Tetragonal Cu2STe from first principles

The starting structure is that of CuTe (Pmmn), with half of the Te replaced by S in one ordered arrangement.

How was it computed?
We optimised the atoms and lattice with plane-wave PBE+D3(BJ), keeping the symmetry.

Computing times, on virtual CPUs of a shared Intel Xeon (Granite Rapids) server
Method | k-points | One run
PBE+D3(BJ) | 9×9×6 | 31 s on 1 CPU
r2SCAN | 9×9×6 | 32 s on 1 CPU
One run is the wall time to compute the 4-atom cell from scratch, at fixed geometry with those k-points, plus any analysis of its bands, orbitals and charges, which differs between methods.

The density of states is a broadened average over interpolated bands, and can be 20% or more from the value at the Fermi level itself. PBE+D3(BJ): This metal's shear constants change too much with the k-mesh or smearing to give. The formation energy's elemental references include the S8 molecule. The Fermi velocity is from interpolated bands, which at times puts it 10 to 20% too low.

Where are the atoms?
data_Cu2STe
_symmetry_space_group_name_H-M 'P4mm'
_symmetry_Int_Tables_number 99
_cell_length_a 3.679
_cell_length_b 3.679
_cell_length_c 5.414
_cell_angle_alpha 90
_cell_angle_beta 90
_cell_angle_gamma 90
loop_
_atom_site_label
_atom_site_fract_x
_atom_site_fract_y
_atom_site_fract_z
S1 0.5 0.5 0.7757
Cu1 0 0.5 0.5224
Te1 0 0 0.1795

What does the calculation predict?
Property | PBE+D3(BJ)
Formation energy (eV/atom) | −0.091
Volume per atom (Å³) | 18.32
Bulk modulus (GPa) | 45
Density of states at E_F (states/eV per atom) | 0.60
Highest phonon at Γ (cm⁻¹) | 288
Mean Fermi velocity (10⁵ m/s) | 4.5

It has no band gap in PBE+D3(BJ), and the states at the Fermi level are mainly S p and Cu d.

What is known of its stability?
At 0 K, PBE+D3(BJ) finds no imaginary vibration at the zone centre.